Relaxed structures: InAlAsSb

Hydrostatic pressure was applied to InAlAsSb. The atoms and the lattice relaxed at each pressure.

InAlAsSb (Pmm2), relaxed in AM05 (VASP):
{"group": "Pmm2", "cell": {"a": 4.307, "b": 4.35, "c": 6.122}, "sites": [["Al", "1a", 0, 0, 0.9824], ["As", "1c", 0.5, 0, 0.7681], ["In", "1d", 0.5, 0.5, 0.5183], ["Sb", "1b", 0, 0.5, 0.2313]]}

InAlAsSb (Pmm2), relaxed in r2SCAN-L (VASP):
{"group": "Pmm2", "cell": {"a": 4.298, "b": 4.349, "c": 6.151}, "sites": [["Al", "1a", 0, 0, 0.9828], ["As", "1c", 0.5, 0, 0.7697], ["In", "1d", 0.5, 0.5, 0.5184], ["Sb", "1b", 0, 0.5, 0.2291]]}

InAlAsSb (Pmm2), at 0.5 GPa, relaxed in r2SCAN (VASP):
{"group": "Pmm2", "cell": {"a": 4.293, "b": 4.34, "c": 6.117}, "sites": [["Al", "1a", 0, 0, 0.9822], ["As", "1c", 0.5, 0, 0.769], ["In", "1d", 0.5, 0.5, 0.5185], ["Sb", "1b", 0, 0.5, 0.2304]]}

InAlAsSb (Pmm2), at 0.5 GPa, relaxed in PBEsol (Quantum ESPRESSO):
{"group": "Pmm2", "cell": {"a": 4.283, "b": 4.327, "c": 6.083}, "sites": [["Al", "1a", 0, 0, 0.9823], ["As", "1c", 0.5, 0, 0.7686], ["In", "1d", 0.5, 0.5, 0.5185], ["Sb", "1b", 0, 0.5, 0.2305]]}

InAlAsSb (Pmm2), at 0.5 GPa, relaxed in AM05 (VASP):
{"group": "Pmm2", "cell": {"a": 4.294, "b": 4.337, "c": 6.102}, "sites": [["Al", "1a", 0, 0, 0.9823], ["As", "1c", 0.5, 0, 0.7682], ["In", "1d", 0.5, 0.5, 0.5184], ["Sb", "1b", 0, 0.5, 0.2312]]}

InAlAsSb (Pmm2), at 0.5 GPa, relaxed in r2SCAN-L (VASP):
{"group": "Pmm2", "cell": {"a": 4.285, "b": 4.337, "c": 6.132}, "sites": [["Al", "1a", 0, 0, 0.9826], ["As", "1c", 0.5, 0, 0.7698], ["In", "1d", 0.5, 0.5, 0.5185], ["Sb", "1b", 0, 0.5, 0.2291]]}

InAlAsSb (Pmm2), at 1 GPa, relaxed in r2SCAN (VASP):
{"group": "Pmm2", "cell": {"a": 4.281, "b": 4.329, "c": 6.1}, "sites": [["Al", "1a", 0, 0, 0.9821], ["As", "1c", 0.5, 0, 0.7691], ["In", "1d", 0.5, 0.5, 0.5186], ["Sb", "1b", 0, 0.5, 0.2303]]}

InAlAsSb (Pmm2), at 1 GPa, relaxed in PBEsol (Quantum ESPRESSO):
{"group": "Pmm2", "cell": {"a": 4.271, "b": 4.315, "c": 6.064}, "sites": [["Al", "1a", 0, 0, 0.9822], ["As", "1c", 0.5, 0, 0.7687], ["In", "1d", 0.5, 0.5, 0.5186], ["Sb", "1b", 0, 0.5, 0.2304]]}

InAlAsSb (Pmm2), at 1 GPa, relaxed in AM05 (VASP):
{"group": "Pmm2", "cell": {"a": 4.281, "b": 4.324, "c": 6.083}, "sites": [["Al", "1a", 0, 0, 0.9822], ["As", "1c", 0.5, 0, 0.7682], ["In", "1d", 0.5, 0.5, 0.5185], ["Sb", "1b", 0, 0.5, 0.2311]]}

InAlAsSb (Pmm2), at 1 GPa, relaxed in r2SCAN-L (VASP):
{"group": "Pmm2", "cell": {"a": 4.274, "b": 4.325, "c": 6.113}, "sites": [["Al", "1a", 0, 0, 0.9824], ["As", "1c", 0.5, 0, 0.7699], ["In", "1d", 0.5, 0.5, 0.5187], ["Sb", "1b", 0, 0.5, 0.229]]}

InAlAsSb (Pmm2), at 2 GPa, relaxed in r2SCAN (VASP):
{"group": "Pmm2", "cell": {"a": 4.259, "b": 4.307, "c": 6.066}, "sites": [["Al", "1a", 0, 0, 0.9819], ["As", "1c", 0.5, 0, 0.7692], ["In", "1d", 0.5, 0.5, 0.5188], ["Sb", "1b", 0, 0.5, 0.2301]]}

InAlAsSb (Pmm2), at 2 GPa, relaxed in PBEsol (Quantum ESPRESSO):
{"group": "Pmm2", "cell": {"a": 4.248, "b": 4.293, "c": 6.029}, "sites": [["Al", "1a", 0, 0, 0.982], ["As", "1c", 0.5, 0, 0.7689], ["In", "1d", 0.5, 0.5, 0.5189], ["Sb", "1b", 0, 0.5, 0.2302]]}

InAlAsSb (Pmm2), at 2 GPa, relaxed in AM05 (VASP):
{"group": "Pmm2", "cell": {"a": 4.258, "b": 4.301, "c": 6.047}, "sites": [["Al", "1a", 0, 0, 0.9819], ["As", "1c", 0.5, 0, 0.7684], ["In", "1d", 0.5, 0.5, 0.5187], ["Sb", "1b", 0, 0.5, 0.2309]]}

InAlAsSb (Pmm2), at 2 GPa, relaxed in r2SCAN-L (VASP):
{"group": "Pmm2", "cell": {"a": 4.252, "b": 4.304, "c": 6.077}, "sites": [["Al", "1a", 0, 0, 0.9821], ["As", "1c", 0.5, 0, 0.7701], ["In", "1d", 0.5, 0.5, 0.519], ["Sb", "1b", 0, 0.5, 0.2289]]}
